Relaxed structures: Sn3Se4

In a sheet of Sn3Se4, one Sn atom in 12 (site 1 of 2) was replaced by Ga or Bi. All runs used one cell of 28 atoms, in which the atoms and the in-plane lattice relaxed.

A sheet of Sn3Se4, relaxed in r2SCAN:
28
Lattice="8.0899 0 0 -4.0449 7.006 0 0 0 23.4177" pbc="T T F"
Se 0 0 6.577
Se 4.045 0 6.577
Se -2.022 3.503 6.577
Se 2.022 3.503 6.577
Sn 2.022 1.168 8.035
Sn 6.067 1.168 8.035
Sn 0 4.671 8.035
Sn 4.045 4.671 8.035
Se 0 2.335 10.02
Se 4.045 2.335 10.02
Se -2.022 5.838 10.02
Se 2.022 5.838 10.02
Sn 0 0 11.709
Sn 4.045 0 11.709
Sn -2.022 3.503 11.709
Sn 2.022 3.503 11.709
Se 2.022 1.168 13.398
Se 6.067 1.168 13.398
Se 0 4.671 13.398
Se 4.045 4.671 13.398
Sn 0 2.335 15.382
Sn 4.045 2.335 15.382
Sn -2.022 5.838 15.382
Sn 2.022 5.838 15.382
Se 0 0 16.841
Se 4.045 0 16.841
Se -2.022 3.503 16.841
Se 2.022 3.503 16.841

A sheet of Sn3Se4, relaxed in PBEsol:
28
Lattice="7.9787 0 0 -3.9894 6.9098 0 0 0 23.4177" pbc="T T F"
Se 0 0 6.567
Se 3.989 0 6.567
Se -1.995 3.455 6.567
Se 1.995 3.455 6.567
Sn 1.995 1.152 8.052
Sn 5.984 1.152 8.052
Sn 0 4.607 8.052
Sn 3.989 4.607 8.052
Se 0 2.303 9.988
Se 3.989 2.303 9.988
Se -1.995 5.758 9.988
Se 1.995 5.758 9.988
Sn 0 0 11.709
Sn 3.989 0 11.709
Sn -1.995 3.455 11.709
Sn 1.995 3.455 11.709
Se 1.995 1.152 13.43
Se 5.984 1.152 13.43
Se 0 4.607 13.43
Se 3.989 4.607 13.43
Sn 0 2.303 15.366
Sn 3.989 2.303 15.366
Sn -1.995 5.758 15.366
Sn 1.995 5.758 15.366
Se 0 0 16.851
Se 3.989 0 16.851
Se -1.995 3.455 16.851
Se 1.995 3.455 16.851

A sheet of Sn3Se4, relaxed in r2SCAN+SOC:
28
Lattice="8.0973 0 0 -4.0486 7.0124 0 0 0 23.4177" pbc="T T F"
Se 0 0 6.585
Se 4.049 0 6.585
Se -2.024 3.506 6.585
Se 2.024 3.506 6.585
Sn 2.024 1.169 8.04
Sn 6.073 1.169 8.04
Sn 0 4.675 8.04
Sn 4.049 4.675 8.04
Se 0 2.337 10.029
Se 4.049 2.337 10.029
Se -2.024 5.844 10.029
Se 2.024 5.844 10.029
Sn 0 0 11.709
Sn 4.049 0 11.709
Sn -2.024 3.506 11.709
Sn 2.024 3.506 11.709
Se 2.024 1.169 13.389
Se 6.073 1.169 13.389
Se 0 4.675 13.389
Se 4.049 4.675 13.389
Sn 0 2.337 15.378
Sn 4.049 2.337 15.378
Sn -2.024 5.844 15.378
Sn 2.024 5.844 15.378
Se 0 0 16.833
Se 4.049 0 16.833
Se -2.024 3.506 16.833
Se 2.024 3.506 16.833

Ga substituting for Sn (site 1 of 2) in a sheet of Sn3Se4, 1 in 12, relaxed in r2SCAN (doubtful: the cells may differ in a second way, such as a distortion that only some of them made, so their differences needn't come from the stated change):
28
Lattice="7.9293 0 0 -3.9647 6.867 0 0 0 23.4177" pbc="T T F"
Se 5.945 3.43 6.395
Se 0.059 0.032 6.464
Se 3.902 0.032 6.464
Se 1.98 3.36 6.464
Ga 1.98 1.141 7.821
Sn 5.945 1.146 7.891
Sn -0.007 4.572 7.891
Sn 3.967 4.572 7.891
Se 0.064 2.247 9.477
Se 3.897 2.247 9.477
Se 1.98 5.719 9.533
Se -1.984 5.795 9.477
Sn 1.98 3.43 11.606
Sn 5.945 3.43 11.557
Sn -0.002 6.863 11.606
Sn 3.962 6.863 11.606
Se 1.98 1.141 13.12
Se 5.945 1.147 13.11
Se -0.007 4.571 13.11
Se 3.968 4.571 13.11
Sn 0.002 2.283 15.957
Sn 3.958 2.283 15.957
Sn -1.984 5.724 15.957
Sn 1.98 5.719 15.958
Se 5.945 3.43 17.444
Se 1.98 3.426 17.455
Se -3.964 6.865 17.455
Se -0.005 6.865 17.455

Ga substituting for Sn (site 1 of 2) in a sheet of Sn3Se4, 1 in 12, relaxed in PBEsol:
28
Lattice="7.9457 0 0 -3.9728 6.8812 0 0 0 23.4177" pbc="T T F"
Se 5.957 3.437 6.601
Se 0.101 0.056 6.71
Se 3.868 0.056 6.71
Se 1.984 3.318 6.71
Ga 1.984 1.143 8.036
Sn 5.957 1.158 8.099
Sn -0.015 4.577 8.099
Sn 3.983 4.577 8.099
Se 0.094 2.235 9.87
Se 3.875 2.235 9.87
Se -1.989 5.841 9.87
Se 1.984 5.731 9.95
Sn 5.957 3.437 11.637
Sn 1.984 3.434 11.692
Sn -3.972 6.879 11.692
Sn -0.005 6.879 11.692
Se 1.984 1.143 13.387
Se 5.957 1.174 13.358
Se -0.028 4.569 13.358
Se 3.997 4.569 13.358
Sn 0.005 2.286 15.365
Sn 3.963 2.286 15.365
Sn -1.989 5.739 15.365
Sn 1.984 5.731 15.382
Se 5.957 3.437 16.836
Se 0.009 0.003 16.865
Se 3.959 0.003 16.865
Se 1.984 3.424 16.865

Ga substituting for Sn (site 1 of 2) in a sheet of Sn3Se4, 1 in 12, relaxed in r2SCAN+SOC (doubtful: the cells may differ in a second way, such as a distortion that only some of them made, so their differences needn't come from the stated change):
28
Lattice="7.9244 0 0 -3.9622 6.8627 0 0 0 23.4177" pbc="T T F"
Se 0.06 0.032 6.449
Se 3.898 0.032 6.449
Se 1.979 3.356 6.449
Se 5.941 3.428 6.381
Ga 1.979 1.14 7.81
Sn 5.941 1.145 7.879
Sn -0.006 4.569 7.879
Sn 3.964 4.569 7.879
Se 0.062 2.247 9.466
Se 3.895 2.247 9.466
Se 1.979 5.715 9.522
Se -1.983 5.79 9.466
Sn 1.979 3.425 11.599
Sn 5.941 3.428 11.557
Sn -0.004 6.86 11.599
Sn 3.962 6.86 11.599
Se 1.979 1.14 13.106
Se 5.941 1.143 13.101
Se -0.004 4.57 13.101
Se 3.962 4.57 13.101
Sn 0 2.283 15.982
Sn 3.958 2.283 15.982
Sn -1.983 5.718 15.982
Sn 1.979 5.715 15.989
Se 1.979 3.425 17.482
Se 5.941 3.428 17.473
Se -0.004 6.86 17.482
Se 3.962 6.86 17.482

Bi substituting for Sn (site 1 of 2) in a sheet of Sn3Se4, 1 in 12, relaxed in r2SCAN (doubtful: the cells may differ in a second way, such as a distortion that only some of them made, so their differences needn't come from the stated change):
28
Lattice="8.1386 0 0 -4.0693 7.0482 0 0 0 23.4177" pbc="T T F"
Se 2.035 3.572 6.439
Se 0.041 7.024 6.439
Se 4.028 7.024 6.439
Se -2.035 3.524 6.465
Bi 2.035 1.175 7.865
Sn 6.104 1.194 7.936
Sn -0.017 4.689 7.936
Sn 4.086 4.689 7.936
Se 0.058 2.316 10.162
Se 4.011 2.316 10.162
Se -2.035 5.941 10.162
Se 2.035 5.874 10.21
Sn -2.035 3.524 11.739
Sn 2.035 3.527 11.748
Sn 0.003 7.047 11.748
Sn 4.067 7.047 11.748
Se 2.035 1.175 13.534
Se 6.104 1.184 13.53
Se -0.008 4.694 13.53
Se 4.077 4.694 13.53
Sn 0.006 2.346 15.344
Sn 4.063 2.346 15.344
Sn -2.035 5.881 15.344
Sn 2.035 5.874 15.36
Se 0.016 0.009 16.808
Se 4.054 0.009 16.808
Se -2.035 3.524 16.777
Se 2.035 3.506 16.808

Bi substituting for Sn (site 1 of 2) in a sheet of Sn3Se4, 1 in 12, relaxed in PBEsol:
28
Lattice="8.0366 0 0 -4.0183 6.9599 0 0 0 23.4177" pbc="T T F"
Se 2.009 3.586 6.544
Se 0.092 6.907 6.544
Se 3.927 6.907 6.544
Se -2.009 3.48 6.617
Bi 2.009 1.16 7.974
Sn 6.027 1.159 8.087
Sn 0.001 4.64 8.087
Sn 4.017 4.64 8.087
Se 0.028 2.304 10.004
Se 3.99 2.304 10.004
Se -2.009 5.833 10.004
Se 2.009 5.8 10.01
Sn -2.009 3.48 11.744
Sn 2.009 3.482 11.718
Sn 0.001 6.959 11.718
Sn 4.017 6.959 11.718
Se 2.009 1.16 13.416
Se 6.027 1.158 13.432
Se 0.002 4.641 13.432
Se 4.016 4.641 13.432
Sn 0.007 2.316 15.349
Sn 4.011 2.316 15.349
Sn -2.009 5.808 15.349
Sn 2.009 5.8 15.376
Se 0.012 0.007 16.836
Se 4.007 0.007 16.836
Se -2.009 3.48 16.8
Se 2.009 3.466 16.836

Bi substituting for Sn (site 1 of 2) in a sheet of Sn3Se4, 1 in 12, relaxed in r2SCAN+SOC (doubtful: the cells may differ in a second way, such as a distortion that only some of them made, so their differences needn't come from the stated change):
28
Lattice="8.1359 0 0 -4.0679 7.0459 0 0 0 23.4177" pbc="T T F"
Se -2.034 3.523 6.446
Se 2.034 3.578 6.407
Se 0.048 7.018 6.407
Se 4.02 7.018 6.407
Bi 2.034 1.174 7.82
Sn 6.102 1.194 7.918
Sn -0.017 4.688 7.918
Sn 4.085 4.688 7.918
Se 0.05 2.32 10.181
Se 4.018 2.32 10.181
Se -2.034 5.929 10.181
Se 2.034 5.872 10.226
Sn -2.034 3.523 11.737
Sn 2.034 3.525 11.757
Sn 0.002 7.045 11.757
Sn 4.066 7.045 11.757
Se 2.034 1.174 13.554
Se 6.102 1.18 13.551
Se -0.005 4.694 13.551
Se 4.073 4.694 13.551
Sn 0.004 2.347 15.349
Sn 4.064 2.347 15.349
Sn -2.034 5.876 15.349
Sn 2.034 5.872 15.357
Se 0.01 0.006 16.81
Se 4.058 0.006 16.81
Se -2.034 3.523 16.789
Se 2.034 3.512 16.81
